Ca2MoAgO6 (C2/m)

This crystal was built from Ba2MoAgO6 (C2/m) by replacing Ba by Ca.

Structure relaxed by r2SCAN in the program VASP. Relaxed separately: the machine-learned potential MACE-MPA-0.

Computing times, on virtual CPUs of a shared Intel Xeon server
Method | k-points | One run
r2SCAN (VASP) | 7×7×7 | 2.8 min on 6 CPUs
r2SCAN-L (VASP) | 7×7×7 | 3.6 min on 2 CPUs
SCAN (VASP) | 7×7×7 | 5.1 min on 4 CPUs
MACE-MPA-0 | n/a | under 1 s on 1 CPU
One run is the wall time to compute the 10-atom cell from scratch, at fixed geometry with those k-points, plus any analysis of its bands, orbitals and charges, which differs between methods.

The cell's proportions changed by 23% as it relaxed. A machine-learned potential finds that this structure, once disturbed, distorts and gains at least 19 meV per atom. The density of states is a broadened average over interpolated bands, and can be 20% or more from the value at the Fermi level itself.

Property | r2SCAN | MACE-MPA-0
Formation energy (eV/atom) | −2.261 | n/a
Volume per atom (Å³) | 13.02 | 13.73
Bulk modulus (GPa) | n/a | 82
Density of states at E_F (states/eV per atom) | 0.35 | n/a

It has no band gap in r2SCAN, and the states at the Fermi level are mainly O p and Ag d. The hybrid HSE06 in the program VASP has no result, as it failed a test of convergence.

At 0 K, MACE-MPA-0 finds it unstable, with imaginary vibration at the zone centre (down to 92i cm⁻¹).

The crystal is monoclinic (C2/m). Its primitive cell in extended XYZ format, in Å:
10
Lattice="5.0029 -2.7321 0.5125 5.0029 2.7321 0.5125 -3.0241 0 4.454" pbc="T T T"
O 2.547 0 1.114
O 4.435 0 4.365
O 4.739 -1.342 2.097
O 2.243 1.342 3.382
O 2.243 -1.342 3.382
O 4.739 1.342 2.097
Mo 3.491 0 2.739
Ag 0 0 0
Ca 0.275 0 3.423
Ca 6.706 0 2.056